Relaxed structures: TiMo2ReS8

Shear strain was applied to TiMo2ReS8 between [11-20] and [1-100]. The strain is the decrease of the right angle between them, in hundredths of a radian. Only the atoms relaxed in the strained cells.

TiMo2ReS8 (P-6m2), +1.5% shear strain between [11-20] and [1-100], relaxed in rev-vdW-DF2 (Quantum ESPRESSO):
{"group": "Pm", "cell": {"a": 3.2, "b": 24.201, "c": 3.221, "beta": 119.35}, "sites": [["Mo", "2c", 0.3333, 0.2485, 0.6657], ["Re", "1a", 0.6665, 0, 0.3337], ["S", "2c", 0.333, 0.0621, 0.67], ["S", "2c", 0.3336, 0.4366, 0.6694], ["S", "2c", 0.6667, 0.1845, 0.3309], ["S", "2c", 0.6667, 0.3129, 0.331], ["Ti", "1b", 0.667, 0.5, 0.3323]]}

TiMo2ReS8 (P-6m2), +3% shear strain between [11-20] and [1-100], relaxed in rev-vdW-DF2 (Quantum ESPRESSO):
{"group": "Pm", "cell": {"a": 3.179, "b": 24.201, "c": 3.221, "beta": 118.71}, "sites": [["Mo", "2c", 0.3335, 0.2485, 0.6647], ["Re", "1a", 0.6665, 0, 0.3345], ["S", "2c", 0.3324, 0.062, 0.6735], ["S", "2c", 0.3333, 0.4366, 0.6717], ["S", "2c", 0.6671, 0.3129, 0.3286], ["S", "2c", 0.6671, 0.1845, 0.3285], ["Ti", "1b", 0.6668, 0.5, 0.3312]]}

TiMo2ReS8 (P-6m2), +4.5% shear strain between [11-20] and [1-100], relaxed in rev-vdW-DF2 (Quantum ESPRESSO):
{"group": "Pm", "cell": {"a": 3.158, "b": 24.201, "c": 3.222, "beta": 118.05}, "sites": [["Mo", "2c", 0.3339, 0.2485, 0.6638], ["Re", "1a", 0.6664, 0, 0.3352], ["S", "2c", 0.3316, 0.0619, 0.6768], ["S", "2c", 0.3328, 0.4366, 0.6741], ["S", "2c", 0.6677, 0.3129, 0.3263], ["S", "2c", 0.6677, 0.1845, 0.3262], ["Ti", "1b", 0.6665, 0.5, 0.3306]]}
